Relaxed structures: VAsBr

Hydrostatic pressure was applied to VAsBr. The atoms and the lattice relaxed at each pressure.

VAsBr (Cmmm), at 1 GPa, spin-polarized, relaxed in PBEsol:
{"group": "Cmmm", "cell": {"a": 8.551, "b": 8.898, "c": 3.22}, "sites": [["As", "4g", 0.2093, 0.5, 0], ["Br", "4j", 0, 0.209, 0.5], ["V", "2a", 0, 0, 0], ["V", "2c", 0, 0.5, 0.5]]}

VAsBr (Cmmm), at 2 GPa, spin-polarized, relaxed in PBEsol:
{"group": "Cmmm", "cell": {"a": 8.526, "b": 8.847, "c": 3.204}, "sites": [["As", "4g", 0.2098, 0.5, 0], ["Br", "4j", 0, 0.2097, 0.5], ["V", "2a", 0, 0, 0], ["V", "2c", 0, 0.5, 0.5]]}

VAsBr (Cmmm), at 3 GPa, spin-polarized, relaxed in PBEsol:
{"group": "Cmmm", "cell": {"a": 8.503, "b": 8.801, "c": 3.189}, "sites": [["As", "4g", 0.2103, 0.5, 0], ["Br", "4j", 0, 0.2103, 0.5], ["V", "2a", 0, 0, 0], ["V", "2c", 0, 0.5, 0.5]]}

VAsBr (Cmmm), at 4 GPa, spin-polarized, relaxed in PBEsol:
{"group": "Cmmm", "cell": {"a": 8.481, "b": 8.759, "c": 3.175}, "sites": [["As", "4g", 0.2108, 0.5, 0], ["Br", "4j", 0, 0.2108, 0.5], ["V", "2a", 0, 0, 0], ["V", "2c", 0, 0.5, 0.5]]}
